Relaxed structures: Ba2ZrTaO6

In Ba2ZrTaO6, every Ba atom was replaced by Ca, Sr or Pb. Each began in the structure of Ba2ZrTaO6, and the atoms and the lattice relaxed within its symmetry.

Ba2ZrTaO6 (P4/mmm), relaxed in r2SCAN (VASP):
{"group": "P4/mmm", "cell": {"a": 4.147, "c": 8.32}, "sites": [["Ba", "2g", 0, 0, 0.2497], ["O", "2e", 0, 0.5, 0.5], ["O", "2f", 0, 0.5, 0], ["O", "2h", 0.5, 0.5, 0.2426], ["Ta", "1c", 0.5, 0.5, 0], ["Zr", "1d", 0.5, 0.5, 0.5]]}

Ba2ZrTaO6 (P4/mmm), relaxed in AM05 (VASP):
{"group": "P4/mmm", "cell": {"a": 4.126, "c": 8.284}, "sites": [["Ba", "2g", 0, 0, 0.2502], ["O", "2e", 0, 0.5, 0.5], ["O", "2f", 0, 0.5, 0], ["O", "2h", 0.5, 0.5, 0.2428], ["Ta", "1c", 0.5, 0.5, 0], ["Zr", "1d", 0.5, 0.5, 0.5]]}

Ca2ZrTaO6 (P4/mmm), unstable to distortion according to a learned potential, relaxed in PBEsol (Quantum ESPRESSO):
{"group": "P4/mmm", "cell": {"a": 4.035, "c": 8.095}, "sites": [["Ca", "2g", 0, 0, 0.2538], ["O", "2e", 0, 0.5, 0.5], ["O", "2f", 0, 0.5, 0], ["O", "2h", 0.5, 0.5, 0.2444], ["Ta", "1c", 0.5, 0.5, 0], ["Zr", "1d", 0.5, 0.5, 0.5]]}

Ca2ZrTaO6 (P4/mmm), unstable to distortion according to a learned potential, relaxed in AM05 (VASP):
{"group": "P4/mmm", "cell": {"a": 4.04, "c": 8.106}, "sites": [["Ca", "2g", 0, 0, 0.2537], ["O", "2e", 0, 0.5, 0.5], ["O", "2f", 0, 0.5, 0], ["O", "2h", 0.5, 0.5, 0.2443], ["Ta", "1c", 0.5, 0.5, 0], ["Zr", "1d", 0.5, 0.5, 0.5]]}

Sr2ZrTaO6 (P4/mmm), unstable to distortion according to a learned potential, relaxed in r2SCAN (VASP):
{"group": "P4/mmm", "cell": {"a": 4.09, "c": 8.204}, "sites": [["O", "2e", 0, 0.5, 0.5], ["O", "2f", 0, 0.5, 0], ["O", "2h", 0.5, 0.5, 0.2437], ["Sr", "2g", 0, 0, 0.2508], ["Ta", "1c", 0.5, 0.5, 0], ["Zr", "1d", 0.5, 0.5, 0.5]]}

Sr2ZrTaO6 (P4/mmm), unstable to distortion according to a learned potential, relaxed in PBEsol (Quantum ESPRESSO):
{"group": "P4/mmm", "cell": {"a": 4.069, "c": 8.164}, "sites": [["O", "2e", 0, 0.5, 0.5], ["O", "2f", 0, 0.5, 0], ["O", "2h", 0.5, 0.5, 0.244], ["Sr", "2g", 0, 0, 0.2516], ["Ta", "1c", 0.5, 0.5, 0], ["Zr", "1d", 0.5, 0.5, 0.5]]}

Sr2ZrTaO6 (P4/mmm), unstable to distortion according to a learned potential, relaxed in AM05 (VASP):
{"group": "P4/mmm", "cell": {"a": 4.076, "c": 8.181}, "sites": [["O", "2e", 0, 0.5, 0.5], ["O", "2f", 0, 0.5, 0], ["O", "2h", 0.5, 0.5, 0.2439], ["Sr", "2g", 0, 0, 0.2514], ["Ta", "1c", 0.5, 0.5, 0], ["Zr", "1d", 0.5, 0.5, 0.5]]}

Pb2ZrTaO6 (P4/mmm), unstable to distortion according to a learned potential, relaxed in r2SCAN (VASP):
{"group": "P4/mmm", "cell": {"a": 4.112, "c": 8.227}, "sites": [["O", "2e", 0, 0.5, 0.5], ["O", "2f", 0, 0.5, 0], ["O", "2h", 0.5, 0.5, 0.2415], ["Pb", "2g", 0, 0, 0.2535], ["Ta", "1c", 0.5, 0.5, 0], ["Zr", "1d", 0.5, 0.5, 0.5]]}

Pb2ZrTaO6 (P4/mmm), unstable to distortion according to a learned potential, relaxed in PBEsol (Quantum ESPRESSO):
{"group": "P4/mmm", "cell": {"a": 4.091, "c": 8.189}, "sites": [["O", "2e", 0, 0.5, 0.5], ["O", "2f", 0, 0.5, 0], ["O", "2h", 0.5, 0.5, 0.242], ["Pb", "2g", 0, 0, 0.2543], ["Ta", "1c", 0.5, 0.5, 0], ["Zr", "1d", 0.5, 0.5, 0.5]]}

Pb2ZrTaO6 (P4/mmm), unstable to distortion according to a learned potential, relaxed in AM05 (VASP):
{"group": "P4/mmm", "cell": {"a": 4.089, "c": 8.186}, "sites": [["O", "2e", 0, 0.5, 0.5], ["O", "2f", 0, 0.5, 0], ["O", "2h", 0.5, 0.5, 0.242], ["Pb", "2g", 0, 0, 0.2542], ["Ta", "1c", 0.5, 0.5, 0], ["Zr", "1d", 0.5, 0.5, 0.5]]}

Sr2ZrTaO6 (P4/mmm), held on the lattice of Ba2ZrTaO6, relaxed in r2SCAN (VASP):
{"group": "P4/mmm", "cell": {"a": 4.147, "c": 8.32}, "sites": [["O", "2e", 0, 0.5, 0.5], ["O", "2f", 0, 0.5, 0], ["O", "2h", 0.5, 0.5, 0.243], ["Sr", "2g", 0, 0, 0.25], ["Ta", "1c", 0.5, 0.5, 0], ["Zr", "1d", 0.5, 0.5, 0.5]]}

Sr2ZrTaO6 (P4/mmm), held on the lattice of Ba2ZrTaO6, relaxed in PBEsol (Quantum ESPRESSO):
{"group": "P4/mmm", "cell": {"a": 4.125, "c": 8.282}, "sites": [["O", "2e", 0, 0.5, 0.5], ["O", "2f", 0, 0.5, 0], ["O", "2h", 0.5, 0.5, 0.2433], ["Sr", "2g", 0, 0, 0.251], ["Ta", "1c", 0.5, 0.5, 0], ["Zr", "1d", 0.5, 0.5, 0.5]]}

Sr2ZrTaO6 (P4/mmm), held on the lattice of Ba2ZrTaO6, relaxed in AM05 (VASP):
{"group": "P4/mmm", "cell": {"a": 4.126, "c": 8.284}, "sites": [["O", "2e", 0, 0.5, 0.5], ["O", "2f", 0, 0.5, 0], ["O", "2h", 0.5, 0.5, 0.2432], ["Sr", "2g", 0, 0, 0.2509], ["Ta", "1c", 0.5, 0.5, 0], ["Zr", "1d", 0.5, 0.5, 0.5]]}
